Crystal record: In4S3Te3 (P2/m)

In4S3Te3 was derived from Bi4S3Te3 (P2/m; itself made from Bi2Te3 by substitution) by replacing Bi by In.

The geometry is from PBE+D3(BJ) (420 eV cutoff) under symmetry constraints.

Computing times, on virtual CPUs of a shared Intel Xeon (Granite Rapids) server
Method | k-points | One run
PBE+D3(BJ) | 7×4×3 | 2.1 min on 1 CPU
HSE06 | 4×3×2 | 5.4 min on 2 CPUs
One run is the wall time to compute the 10-atom cell from scratch, at fixed geometry with those k-points, plus any analysis of its bands, orbitals and charges, which differs between methods.

A machine-learned potential finds that this structure, once disturbed, distorts and gains at least 14 meV per atom. The density of states is a broadened average over interpolated bands, and can be 20% or more from the value at the Fermi level itself. The formation energy's elemental references include the S8 molecule.

The crystal is monoclinic, P2/m (No. 10), with a = 7.036 Å, b = 3.969 Å, c = 9.577 Å, β = 100.5°. Its sites are S 2m (0.217, 0, 0.677), 1a (0, 0, 0); Te 2n (0.267, 1/2, 0.377), 1e (1/2, 1/2, 0); In 2m (0.423, 0, 0.221), 2n (0.096, 1/2, 0.816).

Formation energy (eV/atom): PBE+D3(BJ) gives −0.392
Volume per atom (Å³): PBE+D3(BJ) gives 26.30
Bulk modulus (GPa): PBE+D3(BJ) gives 35
Density of states at E_F (states/eV per atom): PBE+D3(BJ) gives 0.19
Shear modulus (GPa): PBE+D3(BJ) gives 18
Highest phonon at Γ (cm⁻¹): PBE+D3(BJ) gives 260

It has no band gap in PBE+D3(BJ), and the states at the Fermi level are mainly Te p and S p.

At 0 K, PBE+D3(BJ) finds it unstable, with imaginary vibration at the zone centre (down to 83i cm⁻¹).